LaAgSe2O8 (P-3m1)

LaAgSe2O8 was derived from LaAgS2O8 (P-3m1) by replacing S by Se.

VASP relaxed the cell in r2SCAN, with PBE PAW potentials (O, Se, Ag, La), a 520 eV cutoff, Gaussian smearing of 0.02 eV. A copy was also relaxed with the hybrid HSE06 (VASP) and PBEsol (VASP).

Computing times, on virtual CPUs of a shared AMD EPYC server
Method | k-points | One run
r2SCAN (VASP) | 6×6×4 | not given
PBEsol (VASP) | 6×6×4 | not given
SCAN (GPAW) | 6×6×4 | 11 min on 6 CPUs
HSE06 (VASP) | 3×3×2 | not given
ωB97X (VASP) | 3×3×2 | not given
One run is the wall time to compute the 12-atom cell from scratch, at fixed geometry with those k-points, plus any analysis of its bands, orbitals and charges, which differs between methods. Semilocal runs correct the energies, forces and stresses of HSE06 (VASP) for a coarse k-mesh, and a single run's time leaves them out.

A machine-learned potential finds that this structure, once disturbed, distorts and gains at least 18 meV per atom. Optical values are for the mean permittivity over polarisations, from direct transitions, broadened by 0.1 eV or more, and lack excitons, local fields and phonons. They have a k-mesh of their own (10×10×6), which can leave them a few per cent off. The onset of absorption is not the band gap. In tests on known crystals, it was typically 23% too low in PBEsol and 8% too low in r2SCAN. In tests on transparent crystals, the index at 589 nm was typically 11% too high in PBEsol and 6% too high in r2SCAN. The HSE06 k-mesh is coarse, which can put its gap about 0.05 eV off.

The crystal is trigonal (P-3m1). Its primitive cell in POSCAR format:
LaAgSe2O8
1.0
5.4892 0 0
-2.7446 4.7538 0
0 0 7.6048
O Se Ag La
8 2 1 1
Direct
0.3333 0.6667 0.5263
0.6667 0.3333 0.4737
0.1675 0.8325 0.2421
0.8325 0.1675 0.7579
0.1675 0.3349 0.2421
0.8325 0.6651 0.7579
0.6651 0.8325 0.2421
0.3349 0.1675 0.7579
0.3333 0.6667 0.3078
0.6667 0.3333 0.6922
0 0 0
0 0 0.5

At 0 K, the machine-learned potential SevenNet-0 finds it unstable, with imaginary vibration at the zone centre (down to 79i cm⁻¹).

Property | r2SCAN | HSE06 | PBEsol
Band gap (eV) | 2.56 | 4.31 | 1.85
Formation energy (eV/atom) | −1.365 | −1.302 | −1.270
Volume per atom (Å³) | 16.54 | 16.83 | 16.23
Onset of strong absorption (10 per μm), in eV | 4.38 | n/a | 3.40
Reflectance at 589 nm (%) | 9.5 | n/a | 13.4

In r2SCAN the gap is indirect; the valence edge is mainly Ag d. The hybrid ωB97X in the program VASP disagrees on the onset of strong absorption (10 per μm), giving 9.98 eV.